Relaxed structures: Ti3Pt3GeSi2

In Ti3Pt3GeSi2, a fraction x of the Ti atoms was replaced by Zr. Every composition used one cell of 9 atoms with 3 of these sites, and the atoms and the lattice relaxed.

Ti3Pt3GeSi2 (Imm2), relaxed in HSE06:
{"group": "Imm2", "cell": {"a": 4.153, "b": 12.465, "c": 5.877}, "sites": [["Ge", "2b", 0, 0.5, 0], ["Pt", "2a", 0, 0, 0.2411], ["Pt", "4d", 0, 0.3302, 0.2542], ["Si", "4d", 0, 0.1669, 0.0002], ["Ti", "2b", 0, 0.5, 0.4975], ["Ti", "4d", 0, 0.1665, 0.5013]]}

Ti3Pt3GeSi2 (Imm2), relaxed in HSE12s:
{"group": "Imm2", "cell": {"a": 4.147, "b": 12.446, "c": 5.867}, "sites": [["Ge", "2b", 0, 0.5, 0], ["Pt", "2a", 0, 0, 0.2412], ["Pt", "4d", 0, 0.3303, 0.2542], ["Si", "4d", 0, 0.1669, 0.0002], ["Ti", "2b", 0, 0.5, 0.4976], ["Ti", "4d", 0, 0.1666, 0.5012]]}

ZrTi2Pt3GeSi2 (Cm), relaxed in HSE06:
{"group": "Cm", "cell": {"a": 13.969, "b": 4.208, "c": 5.96, "beta": 115.25}, "sites": [["Ge", "2a", 0.0015, 0.5, 0.5054], ["Pt", "2a", 0.0043, 0, 0.7692], ["Pt", "2a", 0.1652, 0.5, 0.4173], ["Pt", "2a", 0.3304, 0, 0.0617], ["Si", "2a", 0.1653, 0, 0.1683], ["Si", "2a", 0.3331, 0.5, 0.8284], ["Ti", "2a", 0.0002, 0.5, 0.003], ["Ti", "2a", 0.1662, 0, 0.6651], ["Zr", "2a", 0.3339, 0.5, 0.3317]]}

ZrTi2Pt3GeSi2 (Cm), relaxed in PBEsol:
{"group": "Cm", "cell": {"a": 13.938, "b": 4.199, "c": 5.952, "beta": 115.23}, "sites": [["Ge", "2a", 0.4984, 0, 0.4947], ["Pt", "2a", 0.17, 0.5, 0.9384], ["Pt", "2a", 0.3345, 0, 0.5829], ["Pt", "2a", 0.4959, 0.5, 0.2304], ["Si", "2a", 0.167, 0, 0.1719], ["Si", "2a", 0.3346, 0.5, 0.8315], ["Ti", "2a", 0.3341, 0.5, 0.3355], ["Ti", "2a", 0.4998, 0, 0.9967], ["Zr", "2a", 0.1657, 0, 0.6679]]}

ZrTi2Pt3GeSi2 (Cm), relaxed in r2SCAN:
{"group": "Cm", "cell": {"a": 14.01, "b": 4.22, "c": 5.982, "beta": 115.23}, "sites": [["Ge", "2a", 0.4982, 0, 0.4943], ["Pt", "2a", 0.17, 0.5, 0.939], ["Pt", "2a", 0.3346, 0, 0.5829], ["Pt", "2a", 0.4957, 0.5, 0.23], ["Si", "2a", 0.167, 0, 0.1718], ["Si", "2a", 0.3349, 0.5, 0.8319], ["Ti", "2a", 0.334, 0.5, 0.3352], ["Ti", "2a", 0.4998, 0, 0.9967], ["Zr", "2a", 0.1658, 0, 0.6682]]}

ZrTi2Pt3GeSi2 (Cm), relaxed in HSE12s:
{"group": "Cm", "cell": {"a": 13.95, "b": 4.203, "c": 5.952, "beta": 115.25}, "sites": [["Ge", "2a", 0.4986, 0, 0.4946], ["Pt", "2a", 0.1696, 0.5, 0.9386], ["Pt", "2a", 0.335, 0, 0.5826], ["Pt", "2a", 0.4955, 0.5, 0.2305], ["Si", "2a", 0.1669, 0, 0.1716], ["Si", "2a", 0.3346, 0.5, 0.8317], ["Ti", "2a", 0.3337, 0.5, 0.3348], ["Ti", "2a", 0.4998, 0, 0.9971], ["Zr", "2a", 0.1662, 0, 0.6684]]}

Zr2TiPt3GeSi2 (Imm2), relaxed in PBEsol:
{"group": "Imm2", "cell": {"a": 4.25, "b": 12.772, "c": 6.025}, "sites": [["Ge", "2b", 0, 0.5, 0.9942], ["Pt", "2a", 0, 0, 0.2289], ["Pt", "4d", 0, 0.3355, 0.2616], ["Si", "4d", 0, 0.1652, 0.0018], ["Ti", "2b", 0, 0.5, 0.4978], ["Zr", "4d", 0, 0.1658, 0.5012]]}

Zr3Pt3GeSi2 (Imm2), relaxed in PBEsol:
{"group": "Imm2", "cell": {"a": 4.307, "b": 12.921, "c": 6.092}, "sites": [["Ge", "2b", 0, 0.5, 0.999], ["Pt", "2a", 0, 0, 0.2411], ["Pt", "4d", 0, 0.3301, 0.2542], ["Si", "4d", 0, 0.167, 0.0007], ["Zr", "2b", 0, 0.5, 0.4964], ["Zr", "4d", 0, 0.1658, 0.5018]]}

Zr3Pt3GeSi2 (Imm2), relaxed in r2SCAN:
{"group": "Imm2", "cell": {"a": 4.332, "b": 12.998, "c": 6.128}, "sites": [["Ge", "2b", 0, 0.5, 0.9989], ["Pt", "2a", 0, 0, 0.2409], ["Pt", "4d", 0, 0.33, 0.2543], ["Si", "4d", 0, 0.167, 0.0008], ["Zr", "2b", 0, 0.5, 0.4964], ["Zr", "4d", 0, 0.1659, 0.5018]]}
